Relaxed structures: SrCa3Ge4

A uniaxial stress strained SrCa3Ge4 along [100]. Positive strain is tensile. Indices refer to the conventional cell of the ordered crystal (Cm). The atoms and the rest of the lattice relaxed, so that the only stress is the imposed one.

SrCa3Ge4 (Cm), relaxed in HSE06:
{"group": "Cm", "cell": {"a": 9.294, "b": 8.102, "c": 5.976, "beta": 112.88}, "sites": [["Ca", "2a", 0.192, 0, 0.2683], ["Ca", "4b", 0.0576, 0.2502, 0.7297], ["Ge", "2a", 0.3349, 0, 0.8425], ["Ge", "2a", 0.3403, 0.5, 0.8568], ["Ge", "4b", 0.4109, 0.2481, 0.1448], ["Sr", "2a", 0.1958, 0.5, 0.2834]]}

SrCa3Ge4 (Cm), relaxed in HSE12s:
{"group": "Cm", "cell": {"a": 9.3, "b": 8.101, "c": 5.989, "beta": 112.84}, "sites": [["Ca", "2a", 0.1922, 0, 0.2691], ["Ca", "4b", 0.0574, 0.2502, 0.7291], ["Ge", "2a", 0.3353, 0, 0.8434], ["Ge", "2a", 0.3403, 0.5, 0.8571], ["Ge", "4b", 0.4107, 0.2483, 0.1441], ["Sr", "2a", 0.1958, 0.5, 0.2839]]}

SrCa3Ge4 (Cm), -2% uniaxial strain along [100], relaxed in r2SCAN:
{"group": "Cm", "cell": {"a": 9.058, "b": 8.137, "c": 5.964, "beta": 112.31}, "sites": [["Ca", "2a", 0.192, 0, 0.2673], ["Ca", "4b", 0.0578, 0.2501, 0.731], ["Ge", "2a", 0.3346, 0, 0.8419], ["Ge", "2a", 0.3404, 0.5, 0.8569], ["Ge", "4b", 0.4106, 0.2485, 0.1433], ["Sr", "2a", 0.1961, 0.5, 0.2853]]}

SrCa3Ge4 (Cm), -2% uniaxial strain along [100], relaxed in PBEsol:
{"group": "Cm", "cell": {"a": 8.936, "b": 8.062, "c": 5.933, "beta": 112.11}, "sites": [["Ca", "2a", 0.1925, 0, 0.27], ["Ca", "4b", 0.0571, 0.2501, 0.728], ["Ge", "2a", 0.3347, 0, 0.8417], ["Ge", "2a", 0.3402, 0.5, 0.8562], ["Ge", "4b", 0.4108, 0.2483, 0.1443], ["Sr", "2a", 0.1968, 0.5, 0.2875]]}

SrCa3Ge4 (Cm), -2% uniaxial strain along [100], relaxed in HSE06:
{"group": "Cm", "cell": {"a": 9.109, "b": 8.142, "c": 5.99, "beta": 112.33}, "sites": [["Ca", "2a", 0.1922, 0, 0.2685], ["Ca", "4b", 0.0576, 0.2502, 0.7299], ["Ge", "2a", 0.3354, 0, 0.8437], ["Ge", "2a", 0.3404, 0.5, 0.8573], ["Ge", "4b", 0.4104, 0.2485, 0.1427], ["Sr", "2a", 0.1961, 0.5, 0.2855]]}

SrCa3Ge4 (Cm), -2% uniaxial strain along [100], relaxed in HSE12s:
{"group": "Cm", "cell": {"a": 9.114, "b": 8.141, "c": 6.0, "beta": 112.3}, "sites": [["Ca", "2a", 0.1923, 0, 0.2691], ["Ca", "4b", 0.0575, 0.2502, 0.7294], ["Ge", "2a", 0.3357, 0, 0.8445], ["Ge", "2a", 0.3404, 0.5, 0.8577], ["Ge", "4b", 0.4102, 0.2486, 0.1421], ["Sr", "2a", 0.1962, 0.5, 0.2858]]}

SrCa3Ge4 (Cm), -1% uniaxial strain along [100], relaxed in r2SCAN:
{"group": "Cm", "cell": {"a": 9.15, "b": 8.123, "c": 5.96, "beta": 112.57}, "sites": [["Ca", "2a", 0.192, 0, 0.2672], ["Ca", "4b", 0.0578, 0.2501, 0.731], ["Ge", "2a", 0.3345, 0, 0.8416], ["Ge", "2a", 0.3405, 0.5, 0.8568], ["Ge", "4b", 0.4107, 0.2484, 0.144], ["Sr", "2a", 0.1958, 0.5, 0.2843]]}

SrCa3Ge4 (Cm), -1% uniaxial strain along [100], relaxed in PBEsol:
{"group": "Cm", "cell": {"a": 9.027, "b": 8.045, "c": 5.929, "beta": 112.37}, "sites": [["Ca", "2a", 0.1924, 0, 0.2698], ["Ca", "4b", 0.0571, 0.2501, 0.7281], ["Ge", "2a", 0.3346, 0, 0.8414], ["Ge", "2a", 0.3402, 0.5, 0.856], ["Ge", "4b", 0.411, 0.2482, 0.1451], ["Sr", "2a", 0.1966, 0.5, 0.2864]]}

SrCa3Ge4 (Cm), -1% uniaxial strain along [100], relaxed in HSE06:
{"group": "Cm", "cell": {"a": 9.202, "b": 8.121, "c": 5.983, "beta": 112.6}, "sites": [["Ca", "2a", 0.1921, 0, 0.2684], ["Ca", "4b", 0.0576, 0.2502, 0.7298], ["Ge", "2a", 0.3351, 0, 0.843], ["Ge", "2a", 0.3403, 0.5, 0.857], ["Ge", "4b", 0.4107, 0.2483, 0.1437], ["Sr", "2a", 0.1959, 0.5, 0.2845]]}

SrCa3Ge4 (Cm), -1% uniaxial strain along [100], relaxed in HSE12s:
{"group": "Cm", "cell": {"a": 9.207, "b": 8.12, "c": 5.994, "beta": 112.57}, "sites": [["Ca", "2a", 0.1923, 0, 0.2691], ["Ca", "4b", 0.0575, 0.2502, 0.7292], ["Ge", "2a", 0.3355, 0, 0.8439], ["Ge", "2a", 0.3404, 0.5, 0.8574], ["Ge", "4b", 0.4105, 0.2484, 0.1431], ["Sr", "2a", 0.196, 0.5, 0.2849]]}

SrCa3Ge4 (Cm), +1% uniaxial strain along [100], relaxed in r2SCAN:
{"group": "Cm", "cell": {"a": 9.335, "b": 8.096, "c": 5.951, "beta": 113.1}, "sites": [["Ca", "2a", 0.1919, 0, 0.2672], ["Ca", "4b", 0.0578, 0.2501, 0.7307], ["Ge", "2a", 0.3343, 0, 0.8413], ["Ge", "2a", 0.3407, 0.5, 0.8567], ["Ge", "4b", 0.411, 0.2482, 0.1455], ["Sr", "2a", 0.1954, 0.5, 0.2825]]}

SrCa3Ge4 (Cm), +1% uniaxial strain along [100], relaxed in PBEsol:
{"group": "Cm", "cell": {"a": 9.209, "b": 8.012, "c": 5.922, "beta": 112.88}, "sites": [["Ca", "2a", 0.1924, 0, 0.2698], ["Ca", "4b", 0.0571, 0.2501, 0.7281], ["Ge", "2a", 0.3343, 0, 0.8408], ["Ge", "2a", 0.3403, 0.5, 0.8556], ["Ge", "4b", 0.4114, 0.248, 0.1466], ["Sr", "2a", 0.1962, 0.5, 0.2845]]}

SrCa3Ge4 (Cm), +1% uniaxial strain along [100], relaxed in HSE06:
{"group": "Cm", "cell": {"a": 9.388, "b": 8.086, "c": 5.971, "beta": 113.15}, "sites": [["Ca", "2a", 0.192, 0, 0.2683], ["Ca", "4b", 0.0575, 0.2502, 0.7296], ["Ge", "2a", 0.3348, 0, 0.8422], ["Ge", "2a", 0.3403, 0.5, 0.8565], ["Ge", "4b", 0.4112, 0.248, 0.1457], ["Sr", "2a", 0.1955, 0.5, 0.2823]]}

SrCa3Ge4 (Cm), +1% uniaxial strain along [100], relaxed in HSE12s:
{"group": "Cm", "cell": {"a": 9.393, "b": 8.085, "c": 5.983, "beta": 113.11}, "sites": [["Ca", "2a", 0.1922, 0, 0.2691], ["Ca", "4b", 0.0574, 0.2502, 0.729], ["Ge", "2a", 0.3352, 0, 0.8431], ["Ge", "2a", 0.3403, 0.5, 0.8569], ["Ge", "4b", 0.411, 0.2482, 0.1451], ["Sr", "2a", 0.1956, 0.5, 0.2828]]}

SrCa3Ge4 (Cm), +2% uniaxial strain along [100], relaxed in r2SCAN:
{"group": "Cm", "cell": {"a": 9.427, "b": 8.082, "c": 5.947, "beta": 113.36}, "sites": [["Ca", "2a", 0.1919, 0, 0.2673], ["Ca", "4b", 0.0577, 0.2501, 0.7304], ["Ge", "2a", 0.3343, 0, 0.8411], ["Ge", "2a", 0.3408, 0.5, 0.8566], ["Ge", "4b", 0.4112, 0.248, 0.1463], ["Sr", "2a", 0.1952, 0.5, 0.2816]]}

SrCa3Ge4 (Cm), +2% uniaxial strain along [100], relaxed in PBEsol:
{"group": "Cm", "cell": {"a": 9.301, "b": 7.995, "c": 5.919, "beta": 113.13}, "sites": [["Ca", "2a", 0.1923, 0, 0.2699], ["Ca", "4b", 0.0571, 0.2501, 0.7279], ["Ge", "2a", 0.3342, 0, 0.8405], ["Ge", "2a", 0.3403, 0.5, 0.8555], ["Ge", "4b", 0.4115, 0.2479, 0.1473], ["Sr", "2a", 0.196, 0.5, 0.2837]]}

SrCa3Ge4 (Cm), +2% uniaxial strain along [100], relaxed in HSE06:
{"group": "Cm", "cell": {"a": 9.481, "b": 8.072, "c": 5.967, "beta": 113.41}, "sites": [["Ca", "2a", 0.192, 0, 0.2684], ["Ca", "4b", 0.0575, 0.2502, 0.7294], ["Ge", "2a", 0.3349, 0, 0.8421], ["Ge", "2a", 0.3404, 0.5, 0.8564], ["Ge", "4b", 0.4112, 0.2479, 0.1465], ["Sr", "2a", 0.1953, 0.5, 0.2813]]}

SrCa3Ge4 (Cm), +2% uniaxial strain along [100], relaxed in HSE12s:
{"group": "Cm", "cell": {"a": 9.486, "b": 8.071, "c": 5.979, "beta": 113.38}, "sites": [["Ca", "2a", 0.1922, 0, 0.2691], ["Ca", "4b", 0.0574, 0.2502, 0.7288], ["Ge", "2a", 0.3351, 0, 0.843], ["Ge", "2a", 0.3403, 0.5, 0.8568], ["Ge", "4b", 0.4111, 0.2481, 0.1459], ["Sr", "2a", 0.1954, 0.5, 0.2818]]}

SrCa3Ge4 (Cm), +2% uniaxial strain along [100], other dimensions held, relaxed in r2SCAN:
{"group": "Cm", "cell": {"a": 9.427, "b": 8.109, "c": 5.973, "beta": 113.25}, "sites": [["Ca", "2a", 0.1918, 0, 0.267], ["Ca", "4b", 0.0579, 0.25, 0.7309], ["Ge", "2a", 0.3344, 0, 0.8415], ["Ge", "2a", 0.3408, 0.5, 0.8567], ["Ge", "4b", 0.411, 0.2482, 0.1456], ["Sr", "2a", 0.1952, 0.5, 0.2818]]}

SrCa3Ge4 (Cm), +2% uniaxial strain along [100], other dimensions held, relaxed in PBEsol:
{"group": "Cm", "cell": {"a": 9.301, "b": 8.028, "c": 5.943, "beta": 113.04}, "sites": [["Ca", "2a", 0.1923, 0, 0.2696], ["Ca", "4b", 0.0572, 0.25, 0.7283], ["Ge", "2a", 0.3343, 0, 0.8411], ["Ge", "2a", 0.3403, 0.5, 0.8556], ["Ge", "4b", 0.4114, 0.248, 0.1466], ["Sr", "2a", 0.196, 0.5, 0.2838]]}

SrCa3Ge4 (Cm), +2% uniaxial strain along [100], other dimensions held, relaxed in HSE06:
{"group": "Cm", "cell": {"a": 9.481, "b": 8.102, "c": 5.995, "beta": 113.29}, "sites": [["Ca", "2a", 0.192, 0, 0.2682], ["Ca", "4b", 0.0576, 0.2501, 0.7298], ["Ge", "2a", 0.3349, 0, 0.8425], ["Ge", "2a", 0.3403, 0.5, 0.8565], ["Ge", "4b", 0.4111, 0.2481, 0.1458], ["Sr", "2a", 0.1953, 0.5, 0.2816]]}

SrCa3Ge4 (Cm), +2% uniaxial strain along [100], other dimensions held, relaxed in HSE12s:
{"group": "Cm", "cell": {"a": 9.486, "b": 8.101, "c": 6.007, "beta": 113.25}, "sites": [["Ca", "2a", 0.1922, 0, 0.269], ["Ca", "4b", 0.0575, 0.2502, 0.7292], ["Ge", "2a", 0.3352, 0, 0.8434], ["Ge", "2a", 0.3403, 0.5, 0.8569], ["Ge", "4b", 0.411, 0.2482, 0.1451], ["Sr", "2a", 0.1954, 0.5, 0.2821]]}
